Cubic Mg8Sn3Si from first principles

Mg8Sn3Si was built from Mg2Si (Fm-3m) by replacing 75% of the Si by Sn in an ordered pattern.

PBEsol: plane-wave DFT (VASP), gave the structure
PET-OMAD-S: machine-learned potential, relaxed for itself
r2SCAN: meta-GGA DFT (VASP), at the PBEsol geometry

Computing times, on virtual CPUs of a shared server
Method | k-points | Work | Runs | Total CPU time
PBEsol (VASP) | 4×4×4 | 5 cells of 12 atoms, relaxed, with phonons, elastic constants and thermal expansion | 117 | 16 h
r2SCAN (VASP) | 4×4×4 | 5 cells of 12 atoms, fixed geometry | 15 | 25 min
PET-OMAD-S | n/a | 5 cells of 12 atoms, relaxed, with phonons, elastic constants and thermal expansion | 107 | 0.9 min
This crystal was computed as one of a series. A total includes any relaxation, mostly from another method's geometry, and further runs for band edges, spin states, other properties or references, whose cells and meshes can differ.

The thermal expansion is from quasi-harmonic theory to first order, for the perfect crystal. Against 85 measured crystals, PBEsol's mean coefficient was typically 8% off in insulators and 12% in metals, mostly too low, and one time in ten a quarter off or more. The phonons were computed in supercells, with k-meshes of their own. The learned potential's expansion is only a rough guide: typically 10% off PBEsol's, and at times a third or more.

The crystal is cubic, Pm-3m (No. 221), with a = 6.637 Å. Its sites are Mg 8g (0.256, 0.256, 0.256); Sn 3d (0, 0, 1/2); Si 1b (1/2, 1/2, 1/2).

At 0 K, PBEsol finds no imaginary vibration at the zone centre. Its PBEsol energy of mixing from Mg2Si and Mg2Sn in the Fm-3m structure is +13 meV/atom.

Property | PBEsol | PET-OMAD-S | r2SCAN
Band gap (eV) | 0.00 | n/a | 0.27
Formation energy (eV/atom) | −0.189 | n/a | n/a
Volume per atom (Å³) | 24.36 | 24.37 | n/a
Mean linear thermal expansion coefficient at 300 K (10⁻⁶/K) | 15.8 | 15.6 | n/a

It has no band gap in PBEsol.